Relaxed structures: Ce5Si3

In Ce5Si3, one Si atom in 12 (10-fold site) was replaced by Ga or Sn. All runs used one cell of 32 atoms, in which the atoms and the lattice relaxed.

Ga substituting for Si (10-fold site) in Ce5Si3 (I4/mcm), 1 in 12, spin-polarized, relaxed in PBEsol:
{"group": "P422", "cell": {"a": 7.645, "c": 12.591}, "sites": [["Ce", "2g", 0, 0, 0.2464], ["Ce", "2h", 0.5, 0.5, 0.2506], ["Ce", "8p", 0.179, 0.3212, 0.9066], ["Ce", "8p", 0.1821, 0.3244, 0.5945], ["Ga", "1b", 0, 0, 0.5], ["Si", "1a", 0, 0, 0], ["Si", "1c", 0.5, 0.5, 0], ["Si", "1d", 0.5, 0.5, 0.5], ["Si", "8p", 0.1144, 0.3844, 0.2498]]}

Sn substituting for Si (10-fold site) in Ce5Si3 (I4/mcm), 1 in 12, spin-polarized, relaxed in PBEsol:
{"group": "P422", "cell": {"a": 7.685, "c": 12.64}, "sites": [["Ce", "2g", 0, 0, 0.2396], ["Ce", "2h", 0.5, 0.5, 0.2494], ["Ce", "8p", 0.1794, 0.3213, 0.9069], ["Ce", "8p", 0.187, 0.3301, 0.5966], ["Si", "1a", 0, 0, 0], ["Si", "1c", 0.5, 0.5, 0], ["Si", "1d", 0.5, 0.5, 0.5], ["Si", "8p", 0.1136, 0.3837, 0.2488], ["Sn", "1b", 0, 0, 0.5]]}
